Relaxed structures: ScBiSe

Films of ScBiSe with (110) faces were cut to different thicknesses. Each has the bulk's composition, and bare surfaces. Indices refer to the conventional cell of the ordered crystal (P4/nmm). The in-plane lattice was held at the bulk's, and all atoms relaxed.

ScBiSe (P4/nmm), relaxed in PBEsol:
{"group": "P4/nmm", "origin": 2, "cell": {"a": 3.818, "c": 10.051}, "sites": [["Bi", "2c", 0.25, 0.25, 0.9261], ["Sc", "2c", 0.25, 0.25, 0.6167], ["Se", "2c", 0.25, 0.25, 0.3502]]}

The (110) surface of ScBiSe (P4/nmm), 5.4 Å film, relaxed in r2SCAN:
12
Lattice="10.1958 0 0 0 5.4976 0 0 0 15.6994" pbc="T T F"
Se 6.459 1.374 6.311
Se 3.737 4.123 6.311
Bi 0.687 1.374 6.496
Bi 9.509 4.123 6.496
Sc 3.828 1.374 6.753
Sc 6.368 4.123 6.753
Sc 6.368 1.374 8.947
Sc 3.828 4.123 8.947
Bi 9.509 1.374 9.204
Bi 0.687 4.123 9.204
Se 3.737 1.374 9.389
Se 6.459 4.123 9.389

The (110) surface of ScBiSe (P4/nmm), 5.4 Å film, relaxed in PBEsol:
12
Lattice="10.0543 0 0 0 5.3974 0 0 0 15.6994" pbc="T T F"
Se 6.422 1.349 6.312
Se 3.632 4.048 6.312
Bi 0.713 1.349 6.518
Bi 9.341 4.048 6.518
Sc 3.816 1.349 6.762
Sc 6.238 4.048 6.762
Sc 6.238 1.349 8.938
Sc 3.816 4.048 8.938
Bi 9.341 1.349 9.181
Bi 0.713 4.048 9.181
Se 3.632 1.349 9.388
Se 6.422 4.048 9.388

The (110) surface of ScBiSe (P4/nmm), 8.1 Å film, relaxed in r2SCAN:
18
Lattice="10.1958 0 0 0 5.4976 0 0 0 18.3988" pbc="T T F"
Bi 0.692 1.374 6.239
Bi 9.504 4.123 6.239
Se 6.442 1.374 6.419
Se 3.754 4.123 6.419
Sc 3.778 1.374 6.637
Sc 6.417 4.123 6.637
Se 3.652 1.374 9.199
Sc 6.41 1.374 9.199
Bi 9.577 1.374 9.199
Bi 0.619 4.123 9.199
Sc 3.786 4.123 9.199
Se 6.544 4.123 9.199
Sc 3.778 1.374 11.762
Sc 6.417 4.123 11.762
Se 6.442 1.374 11.979
Se 3.754 4.123 11.979
Bi 0.692 1.374 12.16
Bi 9.504 4.123 12.16

The (110) surface of ScBiSe (P4/nmm), 8.1 Å film, relaxed in PBEsol:
18
Lattice="10.0543 0 0 0 5.3974 0 0 0 18.3988" pbc="T T F"
Bi 0.725 1.349 6.339
Bi 9.33 4.048 6.339
Se 6.434 1.349 6.443
Se 3.62 4.048 6.443
Sc 3.811 1.349 6.676
Sc 6.243 4.048 6.676
Se 3.522 1.349 9.199
Sc 6.238 1.349 9.199
Bi 9.382 1.349 9.199
Bi 0.673 4.048 9.199
Sc 3.817 4.048 9.199
Se 6.532 4.048 9.199
Sc 3.811 1.349 11.723
Sc 6.243 4.048 11.723
Se 6.434 1.349 11.956
Se 3.62 4.048 11.956
Bi 0.725 1.349 12.06
Bi 9.33 4.048 12.06

The (110) surface of ScBiSe (P4/nmm), 10.8 Å film, relaxed in r2SCAN:
24
Lattice="10.1958 0 0 0 5.4976 0 0 0 21.0983" pbc="T T F"
Bi 0.694 1.374 6.231
Bi 9.502 4.123 6.231
Se 6.448 1.374 6.409
Se 3.748 4.123 6.409
Sc 3.798 1.374 6.715
Sc 6.398 4.123 6.715
Bi 9.541 1.374 9.048
Bi 0.654 4.123 9.048
Sc 6.357 1.374 9.15
Sc 3.839 4.123 9.15
Se 3.608 1.374 9.274
Se 6.588 4.123 9.274
Se 6.588 1.374 11.824
Se 3.608 4.123 11.824
Sc 3.839 1.374 11.948
Sc 6.357 4.123 11.948
Bi 0.654 1.374 12.05
Bi 9.541 4.123 12.05
Sc 6.398 1.374 14.383
Sc 3.798 4.123 14.383
Se 3.748 1.374 14.689
Se 6.448 4.123 14.689
Bi 9.502 1.374 14.867
Bi 0.694 4.123 14.867

The (110) surface of ScBiSe (P4/nmm), 10.8 Å film, relaxed in PBEsol:
24
Lattice="10.0543 0 0 0 5.3974 0 0 0 21.0983" pbc="T T F"
Bi 0.725 1.349 6.319
Bi 9.33 4.048 6.319
Se 6.419 1.349 6.448
Se 3.635 4.048 6.448
Sc 3.799 1.349 6.774
Sc 6.256 4.048 6.774
Bi 9.36 1.349 9.07
Bi 0.694 4.048 9.07
Sc 6.208 1.349 9.17
Sc 3.846 4.048 9.17
Se 3.491 1.349 9.302
Se 6.563 4.048 9.302
Se 6.563 1.349 11.797
Se 3.491 4.048 11.797
Sc 3.846 1.349 11.929
Sc 6.208 4.048 11.929
Bi 0.694 1.349 12.028
Bi 9.36 4.048 12.028
Sc 6.256 1.349 14.324
Sc 3.799 4.048 14.324
Se 3.635 1.349 14.65
Se 6.419 4.048 14.65
Bi 9.33 1.349 14.779
Bi 0.725 4.048 14.779
